Relaxed structures: Zn2GeS3

In Zn2GeS3, every S atom was replaced by Se or Te. Each began in the structure of Zn2GeS3, and the atoms and the lattice relaxed within its symmetry.

Zn2GeS3 (P3m1), unstable to distortion according to a learned potential, relaxed in rev-vdW-DF2 (VASP):
{"group": "P3m1", "cell": {"a": 3.826, "c": 10.515}, "sites": [["Ge", "1a", 0, 0, 0.0013], ["S", "1a", 0, 0, 0.2839], ["S", "1b", "1/3", "2/3", 0.8798], ["S", "1c", "2/3", "1/3", 0.5834], ["Zn", "1b", "1/3", "2/3", 0.6487], ["Zn", "1c", "2/3", "1/3", 0.353]]}

Zn2GeSe3 (P3m1), held on the lattice of Zn2GeS3, relaxed in rev-vdW-DF2 (VASP):
{"group": "P3m1", "cell": {"a": 3.826, "c": 10.514}, "sites": [["Ge", "1a", 0, 0, 0.0094], ["Se", "1a", 0, 0, 0.2733], ["Se", "1b", "1/3", "2/3", 0.8814], ["Se", "1c", "2/3", "1/3", 0.5798], ["Zn", "1b", "1/3", "2/3", 0.6536], ["Zn", "1c", "2/3", "1/3", 0.3525]]}
